Relaxed structures: Sn4SSeTe2

In Sn4SSeTe2, every Sn atom was replaced by Cd or Pb. Each began in the structure of Sn4SSeTe2, and the atoms and the lattice relaxed within its symmetry.

Sn4SSeTe2 (Pm), relaxed in rVV10:
{"group": "Pm", "cell": {"a": 4.76, "b": 4.335, "c": 12.069, "beta": 90.37}, "sites": [["S", "1a", 0.4912, 0, 0.8512], ["Se", "1a", 0.0233, 0, 0.351], ["Sn", "1a", 0.0713, 0, 0.1209], ["Sn", "1a", 0.4335, 0, 0.6336], ["Sn", "1b", 0.6413, 0.5, 0.3845], ["Sn", "1b", 0.8392, 0.5, 0.8847], ["Te", "1b", 0.5078, 0.5, 0.1356], ["Te", "1b", 0.9924, 0.5, 0.6385]]}
